Relaxed structures: HfTaSe4

In a sheet of HfTaSe4, every Ta atom was replaced by Nb or W. Each began in the structure of HfTaSe4, and the atoms and the in-plane lattice relaxed within its symmetry.

A sheet of HfTaSe4, relaxed in PBEsol (VASP):
6
Lattice="3.5561 0 0 0 6.184 0 0 0 16.2804" pbc="T T F"
Se 1.778 0.997 6.527
Se 0 4.166 6.514
Ta 0 0 8.14
Hf 1.778 3.092 8.14
Se 0 2.018 9.767
Se 1.778 5.187 9.753

A sheet of HfNbSe4, relaxed in PBEsol (VASP):
6
Lattice="3.5476 0 0 0 6.1742 0 0 0 16.2803" pbc="T T F"
Se 1.774 1.003 6.519
Se 0 4.151 6.506
Nb 0 0 8.14
Hf 1.774 3.087 8.14
Se 0 2.024 9.774
Se 1.774 5.171 9.761

A sheet of HfNbSe4, relaxed in PBE (CP2K):
6
Lattice="3.6244 0 0 0 6.3064 0 0 0 16.2803" pbc="T T F"
Se 1.812 1.029 6.515
Se 0 4.233 6.506
Nb 0 0 8.14
Hf 1.812 3.153 8.14
Se 0 2.073 9.775
Se 1.812 5.277 9.765

A sheet of HfWSe4, unstable to distortion according to a learned potential, relaxed in PBEsol (VASP):
6
Lattice="3.4694 0 0 0 6.0111 0 0 0 16.2679" pbc="T T F"
Se 1.735 0.944 6.507
Se 0 4.058 6.47
W 0 0 8.134
Hf 1.735 3.006 8.134
Se 0 1.953 9.798
Se 1.735 5.068 9.761

A sheet of HfWSe4, unstable to distortion according to a learned potential, relaxed in PBE (CP2K):
6
Lattice="3.5477 0 0 0 6.157 0 0 0 16.2679" pbc="T T F"
Se 1.774 0.966 6.517
Se 0 4.16 6.481
W 0 0 8.134
Hf 1.774 3.079 8.134
Se 0 1.997 9.787
Se 1.774 5.191 9.751
